Relaxed structures: MgAg2Cu

Films of MgAg2Cu with (100) faces were cut to different thicknesses. Each has the bulk's composition, and bare surfaces. The in-plane lattice was held at the bulk's, and all atoms relaxed.

MgAg2Cu (I-4m2), relaxed in r2SCAN+rVV10:
{"group": "I-4m2", "cell": {"a": 3.937, "c": 8.115}, "sites": [["Ag", "2b", 0, 0, 0.5], ["Ag", "2c", 0, 0.5, 0.25], ["Cu", "2d", 0, 0.5, 0.75], ["Mg", "2a", 0, 0, 0]]}

The (100) surface of MgAg2Cu (I-4m2), 3.9 Å film, relaxed in r2SCAN:
8
Lattice="3.9587 0 0 0 8.1504 0 0 0 14.9649" pbc="T T F"
Ag 0 1.923 6.254
Mg 1.979 4.352 6.381
Ag 1.979 7.922 6.571
Cu 0 6.179 7.046
Cu 1.979 2.103 7.919
Ag 0 3.847 8.394
Mg 0 0.277 8.584
Ag 1.979 5.998 8.711

The (100) surface of MgAg2Cu (I-4m2), 3.9 Å film, relaxed in PBEsol:
8
Lattice="3.9299 0 0 0 8.0864 0 0 0 14.9649" pbc="T T F"
Ag 0 1.902 6.302
Mg 1.965 4.281 6.374
Ag 1.965 7.89 6.581
Cu 0 6.143 6.998
Cu 1.965 2.1 7.967
Ag 0 3.847 8.384
Mg 0 0.238 8.591
Ag 1.965 5.945 8.663

The (100) surface of MgAg2Cu (I-4m2), 3.9 Å film, relaxed in r2SCAN+rVV10:
8
Lattice="3.9382 0 0 0 8.1087 0 0 0 14.9649" pbc="T T F"
Ag 0 1.91 6.262
Mg 1.969 4.326 6.364
Ag 1.969 7.886 6.572
Cu 0 6.15 7.037
Cu 1.969 2.096 7.928
Ag 0 3.832 8.393
Mg 0 0.271 8.6
Ag 1.969 5.964 8.703

The (100) surface of MgAg2Cu (I-4m2), 5.9 Å film, relaxed in r2SCAN:
12
Lattice="3.9587 0 0 0 8.1504 0 0 0 16.9299" pbc="T T F"
Mg 1.979 4.122 6.407
Ag 1.979 8.085 6.474
Ag 0 2.007 6.564
Cu 0 6.158 6.712
Mg 0 0.038 8.465
Cu 1.979 2.06 8.465
Ag 0 4.05 8.465
Ag 1.979 6.085 8.465
Cu 0 6.158 10.217
Ag 0 2.007 10.366
Mg 1.979 4.122 10.522
Ag 1.979 8.085 10.456

The (100) surface of MgAg2Cu (I-4m2), 5.9 Å film, relaxed in PBEsol:
12
Lattice="3.9299 0 0 0 8.0864 0 0 0 16.9299" pbc="T T F"
Mg 1.965 4.084 6.416
Ag 1.965 8.024 6.488
Ag 0 1.988 6.58
Cu 0 6.116 6.72
Mg 0 0.036 8.465
Cu 1.965 2.047 8.465
Ag 0 4.02 8.465
Ag 1.965 6.034 8.465
Cu 0 6.116 10.21
Ag 0 1.988 10.35
Ag 1.965 8.024 10.442
Mg 1.965 4.084 10.514

The (100) surface of MgAg2Cu (I-4m2), 5.9 Å film, relaxed in r2SCAN+rVV10:
12
Lattice="3.9382 0 0 0 8.1087 0 0 0 16.9299" pbc="T T F"
Mg 1.969 4.104 6.395
Ag 1.969 8.042 6.477
Ag 0 1.995 6.569
Cu 0 6.128 6.711
Mg 0 0.037 8.465
Cu 1.969 2.051 8.465
Ag 0 4.028 8.465
Ag 1.969 6.051 8.465
Cu 0 6.128 10.218
Ag 0 1.995 10.361
Mg 1.969 4.104 10.535
Ag 1.969 8.042 10.452

The (100) surface of MgAg2Cu (I-4m2), 7.9 Å film, relaxed in r2SCAN:
16
Lattice="3.9587 0 0 0 8.1504 0 0 0 18.8948" pbc="T T F"
Mg 1.979 4.163 6.377
Ag 0 1.983 6.527
Ag 1.979 8.052 6.471
Cu 0 6.162 6.707
Cu 1.979 2.047 8.394
Ag 0 4.069 8.379
Mg 0 0.009 8.491
Ag 1.979 6.117 8.538
Ag 0 2.042 10.357
Mg 1.979 4.084 10.404
Cu 0 6.122 10.501
Ag 1.979 8.144 10.516
Cu 1.979 2.087 12.187
Ag 0 3.977 12.424
Ag 1.979 6.058 12.368
Mg 0 0.087 12.518

The (100) surface of MgAg2Cu (I-4m2), 7.9 Å film, relaxed in PBEsol:
16
Lattice="3.9299 0 0 0 8.0864 0 0 0 18.8948" pbc="T T F"
Mg 1.965 4.121 6.391
Ag 1.965 7.994 6.489
Ag 0 1.962 6.551
Cu 0 6.122 6.723
Cu 1.965 2.033 8.408
Ag 0 4.038 8.387
Mg 0 0.009 8.497
Ag 1.965 6.068 8.542
Ag 0 2.024 10.353
Mg 1.965 4.052 10.398
Cu 0 6.076 10.487
Ag 1.965 8.081 10.508
Cu 1.965 2.079 12.172
Ag 1.965 6.005 12.344
Ag 0 3.951 12.406
Mg 0 0.077 12.504

The (100) surface of MgAg2Cu (I-4m2), 7.9 Å film, relaxed in r2SCAN+rVV10:
16
Lattice="3.9382 0 0 0 8.1087 0 0 0 18.8948" pbc="T T F"
Mg 1.969 4.142 6.368
Ag 0 1.97 6.537
Ag 1.969 8.011 6.478
Cu 0 6.132 6.713
Cu 1.969 2.036 8.401
Ag 0 4.048 8.382
Mg 0 0.009 8.496
Ag 1.969 6.086 8.541
Ag 0 2.031 10.354
Mg 1.969 4.063 10.399
Cu 0 6.091 10.493
Ag 1.969 8.102 10.512
Cu 1.969 2.078 12.182
Ag 0 3.957 12.417
Ag 1.969 6.025 12.358
Mg 0 0.088 12.526

The (100) surface of MgAg2Cu (I-4m2), 9.8 Å film, relaxed in r2SCAN:
20
Lattice="3.9587 0 0 0 8.1504 0 0 0 20.8598" pbc="T T F"
Mg 1.979 4.166 6.357
Ag 0 1.985 6.491
Ag 1.979 8.047 6.457
Cu 0 6.157 6.708
Cu 1.979 2.053 8.379
Ag 0 4.045 8.374
Mg 0 0.035 8.461
Ag 1.979 6.097 8.523
Ag 1.979 0.047 10.43
Ag 0 2.071 10.43
Mg 1.979 4.04 10.43
Cu 0 6.098 10.43
Ag 1.979 6.097 12.336
Mg 0 0.035 12.399
Cu 1.979 2.053 12.481
Ag 0 4.045 12.486
Cu 0 6.157 14.152
Ag 0 1.985 14.369
Ag 1.979 8.047 14.402
Mg 1.979 4.166 14.503

The (100) surface of MgAg2Cu (I-4m2), 9.8 Å film, relaxed in PBEsol:
20
Lattice="3.9299 0 0 0 8.0864 0 0 0 20.8598" pbc="T T F"
Mg 1.965 4.123 6.379
Ag 0 1.965 6.526
Ag 1.965 7.991 6.481
Cu 0 6.117 6.728
Cu 1.965 2.039 8.402
Ag 0 4.016 8.389
Mg 0 0.032 8.477
Ag 1.965 6.048 8.531
Ag 1.965 0.042 10.43
Ag 0 2.055 10.43
Mg 1.965 4.012 10.43
Cu 0 6.048 10.43
Ag 1.965 6.048 12.328
Mg 0 0.032 12.383
Cu 1.965 2.039 12.458
Ag 0 4.016 12.47
Cu 0 6.117 14.132
Ag 0 1.965 14.333
Ag 1.965 7.991 14.379
Mg 1.965 4.123 14.481

The (100) surface of MgAg2Cu (I-4m2), 9.8 Å film, relaxed in r2SCAN+rVV10:
20
Lattice="3.9382 0 0 0 8.1087 0 0 0 20.8598" pbc="T T F"
Mg 1.969 4.147 6.349
Ag 0 1.973 6.505
Ag 1.969 8.006 6.467
Cu 0 6.128 6.715
Cu 1.969 2.044 8.392
Ag 0 4.025 8.381
Mg 0 0.034 8.468
Ag 1.969 6.065 8.531
Ag 1.969 0.045 10.43
Ag 0 2.061 10.43
Mg 1.969 4.021 10.43
Cu 0 6.065 10.43
Ag 1.969 6.065 12.329
Mg 0 0.034 12.391
Cu 1.969 2.044 12.468
Ag 0 4.025 12.479
Cu 0 6.128 14.145
Ag 0 1.973 14.355
Ag 1.969 8.006 14.393
Mg 1.969 4.147 14.511
